Relaxed structures: MgZn2O3

In MgZn2O3, one Mg atom in 6 (site 1 of 2) was replaced by Cu, Y or La. All runs used one cell of 36 atoms, in which the atoms and the lattice relaxed.

Cu substituting for Mg (site 1 of 2) in MgZn2O3 (Cm), 1 in 6, spin-polarized, relaxed in PBEsol:
36
Lattice="-1.9052 0 7.3916 -5.8711 -4.8879 -0.02 5.8711 -4.8879 0.02" pbc="T T T"
Zn 3.173 -6.53 0.433
Zn -2.705 -4.888 0.405
Zn 3.173 -3.245 0.433
Mg 0.474 -8.151 0.824
Mg 0.481 -4.888 0.817
Mg 0.474 -1.625 0.824
O -4.445 -4.888 1.324
O 1.431 -6.516 1.354
O 1.431 -3.259 1.354
O -1.265 -4.888 1.748
O -1.268 -8.149 1.762
O -1.268 -1.627 1.762
Zn -1.402 -6.514 2.854
Zn 4.462 -4.888 2.895
Zn -1.402 -3.262 2.854
Zn -4.106 -4.888 3.249
Zn 1.767 -6.511 3.294
Zn 1.767 -3.264 3.294
O -3.14 -6.514 3.787
O 2.733 -4.888 3.835
O -3.14 -3.262 3.787
O 0.017 -6.517 4.237
O -5.842 -4.888 4.21
O 0.017 -3.259 4.237
Zn -0.1 -8.155 5.343
Zn -0.073 -4.888 5.347
Zn -0.1 -1.621 5.343
Mg -2.792 -6.512 5.717
Mg -2.792 -3.263 5.717
Cu 3.107 -4.888 5.812
O -1.826 -8.108 6.289
O -1.82 -4.888 6.277
O -1.826 -1.668 6.289
O -4.529 -6.514 6.676
O 1.37 -4.888 6.712
O -4.529 -3.261 6.676

Y substituting for Mg (site 1 of 2) in MgZn2O3 (Cm), 1 in 6, relaxed in PBEsol:
36
Lattice="-1.8539 0 7.4567 -5.8971 -4.965 -0.0678 5.8971 -4.965 0.0678" pbc="T T T"
Zn -2.722 -4.965 0.425
Zn 3.196 -6.64 0.472
Zn 3.196 -3.291 0.472
Mg 0.522 -8.238 0.88
Mg 0.489 -4.965 0.853
Mg 0.522 -1.692 0.88
O -4.501 -4.965 1.344
O 1.449 -6.603 1.368
O 1.449 -3.327 1.368
O -1.256 -8.243 1.752
O -1.279 -4.965 1.776
O -1.256 -1.687 1.752
Zn 4.551 -4.965 2.818
Zn -1.423 -6.604 2.882
Zn -1.423 -3.326 2.882
Zn 1.757 -6.661 3.288
Zn -4.179 -4.965 3.308
Zn 1.757 -3.269 3.288
O 2.729 -4.965 3.678
O -3.177 -6.61 3.852
O -3.177 -3.32 3.852
O 0.026 -6.601 4.272
O -6.024 -4.965 4.299
O 0.026 -3.329 4.272
Zn 0.061 -8.209 5.401
Zn -0.056 -4.965 5.394
Zn 0.061 -1.721 5.401
Y 3.298 -4.965 5.725
Mg -2.73 -6.553 5.789
Mg -2.73 -3.377 5.789
O -1.71 -8.143 6.391
O -1.763 -4.965 6.372
O -1.71 -1.787 6.391
O -4.473 -6.611 6.744
O -4.473 -3.319 6.744
O 1.406 -4.965 6.789

La substituting for Mg (site 1 of 2) in MgZn2O3 (Cm), 1 in 6, relaxed in PBEsol:
36
Lattice="-1.8842 0 7.4866 -5.9359 -4.9769 -0.0537 5.9359 -4.9769 0.0537" pbc="T T T"
Zn -2.73 -4.977 0.428
Zn 3.18 -6.678 0.502
Zn 3.18 -3.276 0.502
Mg 0.509 -4.977 0.845
Mg 0.524 -8.257 0.889
Mg 0.524 -1.697 0.889
O -4.519 -4.977 1.346
O 1.436 -6.632 1.385
O 1.436 -3.322 1.385
O -1.262 -8.263 1.749
O -1.262 -1.691 1.749
O -1.277 -4.977 1.777
Zn 4.596 -4.977 2.81
Zn -1.42 -6.618 2.89
Zn -1.42 -3.335 2.89
Zn 1.762 -6.688 3.29
Zn -4.187 -4.977 3.319
Zn 1.762 -3.266 3.29
O 2.742 -4.977 3.568
O -3.182 -6.632 3.866
O -3.182 -3.322 3.866
O 0.037 -6.609 4.286
O -6.022 -4.977 4.303
O 0.037 -3.345 4.286
Zn 0.055 -8.229 5.415
Zn -0.127 -4.977 5.413
Zn 0.055 -1.725 5.415
Mg -2.768 -6.558 5.816
La 3.219 -4.977 5.757
Mg -2.768 -3.396 5.816
O -1.68 -8.093 6.429
O -1.817 -4.977 6.398
O -1.68 -1.861 6.429
O -4.508 -6.636 6.777
O -4.508 -3.318 6.777
O 1.227 -4.977 6.905
